Relaxed structures: Al5In3P2As2Sb4

Biaxial strain was applied to Al5In3P2As2Sb4 in the (010) plane. Positive strain is tensile. Indices refer to the conventional cell of the ordered crystal (Cm). The atoms and the rest of the lattice relaxed, so that the only stress is the imposed one.

Al5In3P2As2Sb4 (Cm), -0.8% biaxial strain in the (010) plane, relaxed in PBEsol (VASP):
{"group": "Cm", "cell": {"a": 13.878, "b": 8.464, "c": 10.053, "beta": 133.6}, "sites": [["Al", "2a", 0.0755, 0, 0.1485], ["Al", "4b", 0.3584, 0.2486, 0.6872], ["Al", "4b", 0.4234, 0.2518, 0.3181], ["As", "2a", 0.4005, 0, 0.1746], ["As", "2a", 0.4084, 0.5, 0.1721], ["In", "2a", 0.0773, 0.5, 0.1524], ["In", "2a", 0.163, 0, 0.8452], ["In", "2a", 0.1676, 0.5, 0.8423], ["P", "2a", 0.4746, 0.5, 0.836], ["P", "2a", 0.4756, 0, 0.8244], ["Sb", "4b", 0.1545, 0.2472, 0.6595], ["Sb", "4b", 0.2424, 0.2409, 0.3374]]}

Al5In3P2As2Sb4 (Cm), +0.8% biaxial strain in the (010) plane, relaxed in PBEsol (VASP):
{"group": "Cm", "cell": {"a": 14.102, "b": 8.37, "c": 10.215, "beta": 133.6}, "sites": [["Al", "2a", 0.076, 0, 0.1496], ["Al", "4b", 0.3576, 0.2487, 0.6873], ["Al", "4b", 0.4228, 0.2517, 0.3183], ["As", "2a", 0.399, 0, 0.1704], ["As", "2a", 0.4073, 0.5, 0.1688], ["In", "2a", 0.0766, 0.5, 0.152], ["In", "2a", 0.1626, 0, 0.8447], ["In", "2a", 0.1675, 0.5, 0.8426], ["P", "2a", 0.4774, 0.5, 0.8398], ["P", "2a", 0.4779, 0, 0.8276], ["Sb", "4b", 0.1532, 0.2473, 0.6562], ["Sb", "4b", 0.2443, 0.2412, 0.3405]]}

Al5In3P2As2Sb4 (Cm), +1.6% biaxial strain in the (010) plane, relaxed in PBEsol (VASP):
{"group": "Cm", "cell": {"a": 14.214, "b": 8.329, "c": 10.296, "beta": 133.6}, "sites": [["Al", "2a", 0.0763, 0, 0.15], ["Al", "4b", 0.3572, 0.2488, 0.6873], ["Al", "4b", 0.4226, 0.2516, 0.3184], ["As", "2a", 0.3983, 0, 0.1686], ["As", "2a", 0.4069, 0.5, 0.1675], ["In", "2a", 0.0762, 0.5, 0.1517], ["In", "2a", 0.1625, 0, 0.8445], ["In", "2a", 0.1675, 0.5, 0.8428], ["P", "2a", 0.4785, 0.5, 0.8412], ["P", "2a", 0.4788, 0, 0.8289], ["Sb", "4b", 0.1527, 0.2474, 0.6549], ["Sb", "4b", 0.245, 0.2414, 0.3417]]}

Al5In3P2As2Sb4 (Cm), +1.6% biaxial strain in the (010) plane, other dimensions held, relaxed in PBEsol (VASP):
{"group": "Cm", "cell": {"a": 14.214, "b": 8.415, "c": 10.296, "beta": 133.6}, "sites": [["Al", "2a", 0.076, 0, 0.1494], ["Al", "4b", 0.3572, 0.2486, 0.6871], ["Al", "4b", 0.4229, 0.2515, 0.3186], ["As", "2a", 0.3991, 0, 0.1701], ["As", "2a", 0.4072, 0.5, 0.1687], ["In", "2a", 0.0767, 0.5, 0.1519], ["In", "2a", 0.163, 0, 0.8449], ["In", "2a", 0.1677, 0.5, 0.8427], ["P", "2a", 0.4778, 0.5, 0.84], ["P", "2a", 0.4782, 0, 0.8279], ["Sb", "4b", 0.153, 0.2474, 0.6563], ["Sb", "4b", 0.2441, 0.2412, 0.3403]]}
